AuGa2AlSb4 (C2/m)

This crystal was derived from InGa2AlAs4 (C2/m; itself made from AlAs by substitution) by replacing As by Sb, then replacing In by Au.

Structure relaxed by r2SCAN in our DFT code. Relaxed separately: the hybrid HSE06 (our DFT code), PBEsol (our DFT code) and the machine-learned potential MACE-MPA-0.

Computing times, on virtual CPUs of a shared AMD EPYC server
Method | k-points | One run
r2SCAN (our DFT code) | 10×6×10 | 87 s on 2 CPUs
PBEsol (our DFT code) | 10×6×10 | 1.9 min on 1 CPU
r2SCAN+SOC (our DFT code) | 10×6×10 | 2.2 min on 8 CPUs
SCAN+rVV10 (VASP) | 10×6×10 | not given
HSE06 (our DFT code) | 8×5×8 | 2.1 min on 8 CPUs
MACE-MPA-0 | n/a | under 1 s on 1 CPU
One run is the wall time to compute the 8-atom cell from scratch, at fixed geometry with those k-points, plus any analysis of its bands, orbitals and charges, which differs between methods.

HSE06 tends to make a metal's bands too wide and its moments too large, so a GGA is often nearer to measurement. The density of states is a broadened average over interpolated bands, and can be 20% or more from the value at the Fermi level itself.

The crystal is monoclinic (C2/m). Its primitive cell in extended XYZ format, in Å:
8
Lattice="0 4.1177 0 -3.4443 0 6.214 7.5071 -2.0589 0.0086" pbc="T T T"
Al 0 0 0
Ga 1.138 2.059 4.747
Ga 2.925 0 1.476
Sb -1.505 2.059 5.888
Sb 3.837 2.059 3.381
Sb 0.226 0 2.841
Sb 5.568 0 0.334
Au -1.722 2.059 3.107

Property | Method and value
Formation energy (eV/atom) | r2SCAN gives 0.065, HSE06 gives 0.049, PBEsol gives 0.025, MACE-MPA-0 gives 0.027
Volume per atom (Å³) | r2SCAN gives 24.03, HSE06 gives 23.95, PBEsol gives 23.51, MACE-MPA-0 gives 24.66
Bulk modulus (GPa) | PBEsol gives 62, MACE-MPA-0 gives 44
Density of states at E_F (states/eV per atom) | r2SCAN gives 0.48, HSE06 gives 0.38, PBEsol gives 0.48
Shear modulus (GPa) | PBEsol gives 13, MACE-MPA-0 gives 11
Debye temperature from elasticity (K) | PBEsol gives 156, MACE-MPA-0 gives 143
Highest phonon at Γ (cm⁻¹) | r2SCAN gives 218, PBEsol gives 222, MACE-MPA-0 gives 208

It has no band gap in r2SCAN. It has none in HSE06 either.

At 0 K, r2SCAN finds no imaginary vibration at the zone centre. In r2SCAN it is unstable against its elements.